Relaxed structures: HfTiS3Se

In HfTiS3Se, a fraction x of the S atoms was replaced by Te. Every composition used one cell of 12 atoms with 6 of these sites, and the atoms and the lattice relaxed.

HfTiS3Se (P1), relaxed in rev-vdW-DF2 (VASP):
12
Lattice="-3.0236 -1.7696 -5.8328 3.1089 1.7693 -5.8309 6.1333 -3.5403 0.0017" pbc="T T T"
S 2.165 -3.54 -7.263
S -1.055 -1.77 -7.294
S 5.078 -1.771 -7.292
S 2.165 0 -7.263
Ti 3.09 -1.771 -5.873
Hf 0.06 0 -5.875
S 1.118 -1.77 -4.422
S 7.251 -1.771 -4.42
Se 4.079 -3.54 -4.262
Se 4.078 0 -4.262
Ti 6.114 -3.541 -0.041
Hf 3.084 -1.77 -0.042

HfTiS3Se (P1), relaxed in r2SCAN+D3(BJ) (VASP):
12
Lattice="-3.0334 -1.7756 -5.8663 3.1164 1.7756 -5.8631 6.1502 -3.552 0.0032" pbc="T T T"
S 2.167 -3.552 -7.277
S -1.056 -1.776 -7.305
S 5.094 -1.776 -7.302
S 2.167 0 -7.277
Ti 3.099 -1.776 -5.899
Hf 0.061 0 -5.91
S 1.115 -1.776 -4.475
S 7.265 -1.776 -4.472
Se 4.089 -3.552 -4.319
Se 4.089 0 -4.319
Ti 6.133 -3.552 -0.032
Hf 3.094 -1.776 -0.043

HfTiTeS2Se (P1), relaxed in r2SCAN+D3(BJ) (VASP):
12
Lattice="-3.2147 -1.5846 -6.397 3.0444 2.0413 -6.3974 6.2538 -3.618 0.2787" pbc="T T T"
Te 5.118 -1.657 -8.134
S -1.171 -1.638 -7.745
S 2.108 0.164 -7.715
S 2.096 -3.427 -7.575
Hf -0.062 0.241 -6.466
Ti 2.97 -1.596 -6.296
S 7.206 -1.533 -4.827
Se 4.017 0.3 -4.783
Se 4.026 -3.33 -4.666
Te 0.97 -1.503 -4.448
Ti 0.008 -0.004 -0.013
Hf 3.132 -1.825 0.09

Hf2Ti2Te3S3Se2 (P1), relaxed in r2SCAN+D3(BJ) (VASP):
12
Lattice="-3.2527 -1.6226 -6.4604 3.0593 2.0295 -6.4334 6.3285 -3.6811 0.2769" pbc="T T T"
Hf 2.959 -1.413 -12.712
Te 2.101 -3.547 -8.078
Te 5.14 -1.713 -8.108
S -1.143 -1.677 -7.746
S 2.095 0.133 -7.725
Hf -0.06 0.181 -6.465
Ti 3.037 1.982 -6.437
Ti 3.118 -1.563 -6.27
S 7.316 -1.585 -4.872
Se 4.013 -3.415 -4.758
Se 4.027 0.24 -4.778
Te 0.94 -1.557 -4.462

Hf2Ti2Te5SSe2 (P1), relaxed in r2SCAN+D3(BJ) (VASP):
12
Lattice="-3.3527 -1.8716 -6.744 3.154 1.8754 -6.5888 6.5086 -3.7501 0.1581" pbc="T T T"
Te -1.175 -1.869 -8.496
Te 5.325 -1.876 -8.35
Te 2.138 0.009 -8.342
S 2.142 -3.754 -7.877
Hf -0.052 -3.744 -6.677
Ti 3.142 -5.575 -6.576
Ti 3.183 -1.924 -6.577
Hf 6.348 -3.754 -6.462
Se 4.166 -3.742 -5.054
Se 4.149 -0.005 -5.15
Te 1.003 -1.862 -4.832
Te 7.493 -1.879 -4.652

HfTiTe3Se (P1), relaxed in rev-vdW-DF2 (VASP):
12
Lattice="-3.2939 -1.8875 -6.6392 3.2647 1.8978 -6.5747 6.5507 -3.7717 0.0706" pbc="T T T"
Ti 0.02 0.007 -13.161
Hf 3.192 -1.873 -13.095
Te -1.113 -1.885 -8.395
Te 2.205 -3.768 -8.293
Te 5.442 -1.878 -8.327
Te 2.209 0.01 -8.296
Hf 6.482 -3.764 -6.453
Ti 3.31 -1.884 -6.519
Se 4.265 -3.769 -5.043
Se 4.269 0.009 -5.046
Te 1.131 -1.885 -4.758
Te 7.686 -1.878 -4.69

HfTiTe3Se (P1), relaxed in r2SCAN+D3(BJ) (VASP):
12
Lattice="-3.3148 -1.9059 -6.6785 3.2915 1.9086 -6.6143 6.6043 -3.8113 0.0658" pbc="T T T"
Hf 3.227 -1.902 -13.174
Ti 0.023 0.001 -13.241
Te -1.117 -1.906 -8.397
Te 2.227 -3.81 -8.303
Te 5.488 -1.904 -8.332
Te 2.228 0.003 -8.304
Ti 3.337 -1.906 -6.562
Hf 6.541 -3.809 -6.495
Se 4.308 -3.81 -5.126
Se 4.309 0.002 -5.127
Te 1.143 -1.906 -4.829
Te 7.748 -1.904 -4.764
